Relaxed structures: YScN2

One point defect at a time was put into YScN2: N vacancy (site 1 of 6); N interstitial; Li interstitial. The perfect cell has 36 atoms. Its lattice was held, and the atoms relaxed.

A neutral N vacancy (site 1 of 6) in YScN2 (P3m1), 36-atom cell, spin-polarized, relaxed in PBEsol (Quantum ESPRESSO):
{"group": "P31m", "cell": {"a": 5.717, "c": 16.158}, "sites": [["N", "1a", 0, 0, 0.5851], ["N", "2b", "1/3", "2/3", 0.0747], ["N", "2b", "1/3", "2/3", 0.5851], ["N", "3c", 0, 0.3316, 0.9205], ["N", "3c", 0, 0.3333, 0.4072], ["N", "3c", 0, 0.6656, 0.763], ["N", "3c", 0, 0.6659, 0.2499], ["Sc", "1a", 0, 0, 0.3312], ["Sc", "1a", 0, 0, 0.8407], ["Sc", "2b", "1/3", "2/3", 0.3325], ["Sc", "2b", "1/3", "2/3", 0.8365], ["Sc", "3c", 0, 0.6439, 0.9928], ["Y", "3c", 0, 0.3329, 0.6725], ["Y", "3c", 0, 0.3434, 0.167], ["Y", "3c", 0, 0.6666, 0.4971]]}

A neutral N interstitial in YScN2 (P3m1), 36-atom cell, spin-polarized, relaxed in PBEsol (Quantum ESPRESSO):
37
Lattice="-4.9507 2.8583 0 0 5.7165 0 0 0 -16.1582" pbc="T T T"
N -1.542 0.89 -15.009
N -3.195 3.745 -15.01
N -4.841 6.611 -15.01
Y -3.163 1.826 -13.559
Y -4.821 4.698 -13.601
Y -1.528 4.684 -13.601
N -4.764 2.751 -12.166
N -1.47 2.801 -12.202
N -3.161 5.589 -12.202
Sc -1.339 0.773 -10.958
Sc -3.164 3.81 -10.893
Sc -4.881 6.552 -10.893
N -2.768 1.598 -9.938
N -1.637 4.668 -9.615
N -4.861 4.8 -9.615
N -3.714 2.144 -9.307
Y -1.691 2.899 -8.137
Y -3.356 5.732 -8.137
Y -0.162 0.094 -8.007
N -1.757 1.014 -6.681
N -0.081 3.835 -6.695
N -3.362 3.87 -6.695
Y -3.345 1.931 -5.267
Y -0.034 1.938 -5.255
Y -1.696 4.777 -5.255
N -0.025 0.014 -3.861
N -1.672 2.87 -3.863
N -3.322 5.73 -3.863
Sc -1.633 0.943 -2.596
Sc -3.286 3.802 -2.592
Sc -4.936 6.661 -2.592
N -3.257 1.88 -1.356
N -4.907 4.741 -1.358
N -1.609 4.738 -1.358
Sc -4.874 2.814 -0.093
Sc -1.58 2.815 -0.099
Sc -3.228 5.678 -0.099

A neutral Li interstitial in YScN2 (P3m1), 36-atom cell, relaxed in PBEsol (Quantum ESPRESSO):
{"group": "P31m", "cell": {"a": 5.717, "c": 16.158}, "sites": [["Li", "1a", 0, 0, 0.3638], ["N", "1a", 0, 0, 0.2475], ["N", "1a", 0, 0, 0.7616], ["N", "2b", "1/3", "2/3", 0.2501], ["N", "2b", "1/3", "2/3", 0.7617], ["N", "3c", 0, 0.3338, 0.0734], ["N", "3c", 0, 0.3351, 0.5851], ["N", "3c", 0, 0.6672, 0.9175], ["N", "3c", 0, 0.6759, 0.406], ["Sc", "1a", 0, 0, 0.9939], ["Sc", "2b", "1/3", "2/3", 0.9948], ["Sc", "3c", 0, 0.3333, 0.8403], ["Sc", "3c", 0, 0.3739, 0.3255], ["Y", "1a", 0, 0, 0.5073], ["Y", "2b", "1/3", "2/3", 0.4972], ["Y", "3c", 0, 0.6652, 0.6758], ["Y", "3c", 0, 0.6717, 0.1591]]}
